Relaxed structures: Ru3RhAl4

In Ru3RhAl4, every Ru atom was replaced by Co, Ni or Ir. Each began in the structure of Ru3RhAl4, and the atoms and the lattice relaxed within its symmetry.

Ir3RhAl4 (Im-3m), relaxed in r2SCAN (VASP):
{"group": "Im-3m", "cell": {"a": 5.981}, "sites": [["Al", "8c", 0.25, 0.25, 0.25], ["Ir", "6b", 0, 0, 0.5], ["Rh", "2a", 0, 0, 0]]}

Co3RhAl4 (Im-3m), held on the lattice of Ru3RhAl4, spin-polarized, relaxed in PBE (VASP):
{"group": "Im-3m", "cell": {"a": 6.003}, "sites": [["Al", "8c", 0.25, 0.25, 0.25], ["Co", "6b", 0, 0, 0.5], ["Rh", "2a", 0, 0, 0]]}

Co3RhAl4 (Im-3m), held on the lattice of Ru3RhAl4, spin-polarized, relaxed in r2SCAN (VASP) (doubtful):
{"group": "Im-3m", "cell": {"a": 5.965}, "sites": [["Al", "8c", 0.25, 0.25, 0.25], ["Co", "6b", 0, 0, 0.5], ["Rh", "2a", 0, 0, 0]]}
